Cubic Be4OsGe from first principles

Be4OsGe was modelled from Be4FeSi (F-43m) by replacing Si by Ge, then replacing Fe by Os.

VASP relaxed the cell in r2SCAN, with PBE PAW potentials (Be, Ge_d, Os), a 500 eV cutoff, Gaussian smearing of 0.1 eV. That geometry also served for RPA@r2SCAN (VASP). A copy was also relaxed with PBEsol (VASP) and the machine-learned potential MACE-MPA-0.

Computing times, on virtual CPUs of a shared Intel Xeon server
Method | k-points | One run
r2SCAN (VASP) | 10×10×10 | not given
r2SCAN (GPAW) | 10×10×10 | 98 s on 2 CPUs
PBEsol (VASP) | 10×10×10 | not given
SCAN (GPAW) | 10×10×10 | 1.8 min on 2 CPUs
HSEsol (VASP) | 6×6×6 | not given
HSE06 (VASP) | 10×10×10 | not given
RPA@r2SCAN (VASP) | n/a | not given
MACE-MPA-0 | n/a | under 1 s on 1 CPU
One run is the wall time to compute the 6-atom cell from scratch, at fixed geometry with those k-points, plus any analysis of its bands, orbitals and charges, which differs between methods. HSE06 (VASP) takes its exact exchange from every second k-point along each axis. The RPA's time for a cell covers about twenty starts of its program, on the primitive cell and several k-meshes, which count as one run.

The RPA's numerical error is about 5 meV per atom in a crystal with a clear gap and 15 in one without, or at times three times that, so it doesn't resolve smaller differences. The density of states is a broadened average over interpolated bands, and can be 20% or more from the value at the Fermi level itself.

The crystal is cubic (F-43m). Its primitive cell in extended XYZ format, in Å:
6
Lattice="0 3.063 3.063 3.063 0 3.063 3.063 3.063 0" pbc="T T T"
Be 3.831 2.295 3.831
Be 3.831 3.831 2.295
Be 2.295 2.295 2.295
Be 2.295 3.831 3.831
Ge 4.594 4.594 4.594
Os 0 0 0

Property | Method and value
Formation energy (eV/atom) | r2SCAN gives −0.184, PBEsol gives −0.198, RPA@r2SCAN gives −0.168, MACE-MPA-0 gives −0.190
Volume per atom (Å³) | r2SCAN gives 9.58, PBEsol gives 9.54, MACE-MPA-0 gives 9.57
Bulk modulus (GPa) | r2SCAN gives 189, PBEsol gives 187, MACE-MPA-0 gives 305
Density of states at E_F (states/eV per atom) | r2SCAN gives 0.18, PBEsol gives 0.19
Shear modulus (GPa) | r2SCAN gives 79, PBEsol gives 84, MACE-MPA-0 gives 108
Debye temperature from elasticity (K) | r2SCAN gives 476, PBEsol gives 488, MACE-MPA-0 gives 557

It has no band gap in r2SCAN. It has none in HSE06 either.

At 0 K, PBEsol finds no imaginary vibration at the zone centre.